Relaxed structures: Sr4NiPt11Ga16

A second Ni atom was put on Pt sites at different distances from the first, in Ni-doped SrPt3Ga4. All runs used one cell of 32 atoms, in which the atoms and the lattice relaxed.

Sr4NiPt11Ga16 (I4mm), relaxed in r2SCAN:
{"group": "I4mm", "cell": {"a": 8.61, "c": 16.311}, "sites": [["Ga", "8d", 0, 0.2366, 0.4094], ["Ga", "8d", 0, 0.2493, 0.9146], ["Ga", "8d", 0, 0.2499, 0.0877], ["Ga", "8d", 0, 0.2523, 0.5855], ["Ni", "2a", 0, 0, 0.3289], ["Pt", "2a", 0, 0, 0.1706], ["Pt", "2a", 0, 0, 0.665], ["Pt", "2a", 0, 0, 0.8335], ["Pt", "4b", 0, 0.5, 0.1682], ["Pt", "4b", 0, 0.5, 0.3371], ["Pt", "8c", 0.2495, 0.2495, 0.5002], ["Sr", "8c", 0.2492, 0.2492, 0.7506]]}

Sr4NiPt11Ga16 (I4mm), relaxed in PBEsol:
{"group": "I4mm", "cell": {"a": 8.544, "c": 16.308}, "sites": [["Ga", "8d", 0, 0.2374, 0.409], ["Ga", "8d", 0, 0.2493, 0.0881], ["Ga", "8d", 0, 0.2497, 0.9141], ["Ga", "8d", 0, 0.2517, 0.5861], ["Ni", "2a", 0, 0, 0.3283], ["Pt", "2a", 0, 0, 0.1723], ["Pt", "2a", 0, 0, 0.667], ["Pt", "2a", 0, 0, 0.8324], ["Pt", "4b", 0, 0.5, 0.1692], ["Pt", "4b", 0, 0.5, 0.3352], ["Pt", "8c", 0.2494, 0.2494, 0.5], ["Sr", "8c", 0.2495, 0.2495, 0.7506]]}

Sr4NiPt11Ga16 (I4mm), relaxed in r2SCAN+rVV10:
{"group": "I4mm", "cell": {"a": 8.568, "c": 16.258}, "sites": [["Ga", "8d", 0, 0.2363, 0.4092], ["Ga", "8d", 0, 0.2489, 0.9145], ["Ga", "8d", 0, 0.2501, 0.0878], ["Ga", "8d", 0, 0.2527, 0.5856], ["Ni", "2a", 0, 0, 0.3284], ["Pt", "2a", 0, 0, 0.1709], ["Pt", "2a", 0, 0, 0.6652], ["Pt", "2a", 0, 0, 0.8328], ["Pt", "4b", 0, 0.5, 0.1689], ["Pt", "4b", 0, 0.5, 0.3369], ["Pt", "8c", 0.2495, 0.2495, 0.5001], ["Sr", "8c", 0.2492, 0.2492, 0.7505]]}

Sr2NiPt5Ga8 (I4/mmm), close pair, relaxed in r2SCAN:
{"group": "I4/mmm", "cell": {"a": 8.581, "c": 16.272}, "sites": [["Ga", "16n", 0, 0.2374, 0.3416], ["Ga", "16n", 0, 0.2516, 0.1653], ["Ni", "4e", 0, 0, 0.4229], ["Pt", "4e", 0, 0, 0.0844], ["Pt", "8f", 0.25, 0.25, 0.25], ["Pt", "8g", 0, 0.5, 0.0848], ["Sr", "8h", 0.249, 0.249, 0]]}

Sr2NiPt5Ga8 (I4/mmm), close pair, relaxed in PBEsol:
{"group": "I4/mmm", "cell": {"a": 8.517, "c": 16.26}, "sites": [["Ga", "16n", 0, 0.2376, 0.342], ["Ga", "16n", 0, 0.2514, 0.1647], ["Ni", "4e", 0, 0, 0.4241], ["Pt", "4e", 0, 0, 0.0828], ["Pt", "8f", 0.25, 0.25, 0.25], ["Pt", "8g", 0, 0.5, 0.0833], ["Sr", "8h", 0.2496, 0.2496, 0]]}

Sr2NiPt5Ga8 (I4/mmm), close pair, relaxed in r2SCAN+rVV10:
{"group": "I4/mmm", "cell": {"a": 8.542, "c": 16.211}, "sites": [["Ga", "16n", 0, 0.2372, 0.3419], ["Ga", "16n", 0, 0.2516, 0.1652], ["Ni", "4e", 0, 0, 0.4236], ["Pt", "4e", 0, 0, 0.084], ["Pt", "8f", 0.25, 0.25, 0.25], ["Pt", "8g", 0, 0.5, 0.0844], ["Sr", "8h", 0.2491, 0.2491, 0]]}

Sr2NiPt5Ga8 (Cm), middle pair, relaxed in r2SCAN:
{"group": "Cm", "cell": {"a": 12.064, "b": 12.107, "c": 10.142, "beta": 126.39}, "sites": [["Ga", "4b", 0.027, 0.3819, 0.3183], ["Ga", "4b", 0.049, 0.1194, 0.3366], ["Ga", "4b", 0.2112, 0.3729, 0.6724], ["Ga", "4b", 0.2135, 0.1202, 0.6679], ["Ga", "4b", 0.2892, 0.3754, 0.3285], ["Ga", "4b", 0.2894, 0.1145, 0.3263], ["Ga", "4b", 0.4509, 0.1213, 0.6624], ["Ga", "4b", 0.4644, 0.3744, 0.6762], ["Ni", "2a", 0.2514, 0, 0.5011], ["Ni", "2a", 0.3277, 0, 0.1591], ["Pt", "2a", 0.1637, 0.5, 0.8308], ["Pt", "2a", 0.1722, 0, 0.8421], ["Pt", "2a", 0.2506, 0.5, 0.5025], ["Pt", "2a", 0.3356, 0.5, 0.1679], ["Pt", "4b", 0.0861, 0.2492, 0.1731], ["Pt", "4b", 0.418, 0.2483, 0.8356], ["Pt", "4b", 0.4997, 0.25, 0.4985], ["Sr", "2a", 0.0012, 0.5, 0.001], ["Sr", "2a", 0.4991, 0.5, 0.9993], ["Sr", "4b", 0.2509, 0.2507, 0.0023]]}

Sr2NiPt5Ga8 (Cm), middle pair, relaxed in PBEsol:
{"group": "Cm", "cell": {"a": 11.971, "b": 12.006, "c": 10.117, "beta": 126.17}, "sites": [["Ga", "4b", 0.0268, 0.3813, 0.3174], ["Ga", "4b", 0.0486, 0.1198, 0.3359], ["Ga", "4b", 0.2117, 0.3734, 0.6737], ["Ga", "4b", 0.2135, 0.1199, 0.6685], ["Ga", "4b", 0.2887, 0.3749, 0.3273], ["Ga", "4b", 0.2889, 0.115, 0.3258], ["Ga", "4b", 0.4516, 0.1209, 0.6634], ["Ga", "4b", 0.4649, 0.3749, 0.677], ["Ni", "2a", 0.251, 0, 0.5003], ["Ni", "2a", 0.3267, 0, 0.1576], ["Pt", "2a", 0.1654, 0.5, 0.8348], ["Pt", "2a", 0.1741, 0, 0.8454], ["Pt", "2a", 0.2499, 0.5, 0.5015], ["Pt", "2a", 0.3346, 0.5, 0.1653], ["Pt", "4b", 0.0841, 0.2489, 0.1691], ["Pt", "4b", 0.4191, 0.2481, 0.8378], ["Pt", "4b", 0.4998, 0.2498, 0.4989], ["Sr", "2a", 0.0012, 0.5, 0.0017], ["Sr", "2a", 0.4996, 0.5, 0.9996], ["Sr", "4b", 0.2508, 0.2504, 0.002]]}

Sr2NiPt5Ga8 (Cm), middle pair, relaxed in r2SCAN+rVV10:
{"group": "Cm", "cell": {"a": 12.007, "b": 12.05, "c": 10.1, "beta": 126.35}, "sites": [["Ga", "4b", 0.0265, 0.382, 0.3178], ["Ga", "4b", 0.0489, 0.1192, 0.3366], ["Ga", "4b", 0.2116, 0.3726, 0.6727], ["Ga", "4b", 0.2138, 0.1202, 0.6681], ["Ga", "4b", 0.2893, 0.3754, 0.3282], ["Ga", "4b", 0.2893, 0.1145, 0.3261], ["Ga", "4b", 0.4507, 0.1214, 0.6624], ["Ga", "4b", 0.4645, 0.3744, 0.6765], ["Ni", "2a", 0.2514, 0, 0.5009], ["Ni", "2a", 0.327, 0, 0.1581], ["Pt", "2a", 0.1639, 0.5, 0.8311], ["Pt", "2a", 0.1727, 0, 0.8428], ["Pt", "2a", 0.2503, 0.5, 0.5022], ["Pt", "2a", 0.335, 0.5, 0.1664], ["Pt", "4b", 0.0858, 0.2492, 0.1727], ["Pt", "4b", 0.4188, 0.2483, 0.8371], ["Pt", "4b", 0.4997, 0.25, 0.4985], ["Sr", "2a", 0.0013, 0.5, 0.0012], ["Sr", "2a", 0.4991, 0.5, 0.9993], ["Sr", "4b", 0.2509, 0.2507, 0.0022]]}

Sr2NiPt5Ga8 (Imma), far pair, relaxed in r2SCAN:
{"group": "Imma", "cell": {"a": 8.592, "b": 8.606, "c": 16.162}, "sites": [["Ga", "8h", 0, 0.0009, 0.5868], ["Ga", "8h", 0, 0.0157, 0.09], ["Ga", "8i", 0.237, 0.25, 0.0918], ["Ga", "8i", 0.2462, 0.25, 0.5845], ["Ni", "4e", 0, 0.25, 0.1731], ["Pt", "4e", 0, 0.25, 0.3325], ["Pt", "4e", 0, 0.25, 0.6689], ["Pt", "4e", 0, 0.25, 0.8386], ["Pt", "8f", 0.2485, 0, 0], ["Sr", "8g", 0.25, 0.0016, 0.75]]}

Sr2NiPt5Ga8 (Imma), far pair, relaxed in PBEsol:
{"group": "Imma", "cell": {"a": 8.534, "b": 8.547, "c": 16.144}, "sites": [["Ga", "8h", 0, 0, 0.5873], ["Ga", "8h", 0, 0.0145, 0.0905], ["Ga", "8i", 0.2382, 0.25, 0.0922], ["Ga", "8i", 0.247, 0.25, 0.5851], ["Ni", "4e", 0, 0.25, 0.1734], ["Pt", "4e", 0, 0.25, 0.3307], ["Pt", "4e", 0, 0.25, 0.6697], ["Pt", "4e", 0, 0.25, 0.8366], ["Pt", "8f", 0.2484, 0, 0], ["Sr", "8g", 0.25, 0.001, 0.75]]}

Sr2NiPt5Ga8 (Imma), far pair, relaxed in r2SCAN+rVV10:
{"group": "Imma", "cell": {"a": 8.559, "b": 8.564, "c": 16.095}, "sites": [["Ga", "8h", 0, 0.0011, 0.5869], ["Ga", "8h", 0, 0.0162, 0.09], ["Ga", "8i", 0.2368, 0.25, 0.0921], ["Ga", "8i", 0.2456, 0.25, 0.5847], ["Ni", "4e", 0, 0.25, 0.1737], ["Pt", "4e", 0, 0.25, 0.3324], ["Pt", "4e", 0, 0.25, 0.6697], ["Pt", "4e", 0, 0.25, 0.8387], ["Pt", "8f", 0.2484, 0, 0], ["Sr", "8g", 0.25, 0.0015, 0.75]]}
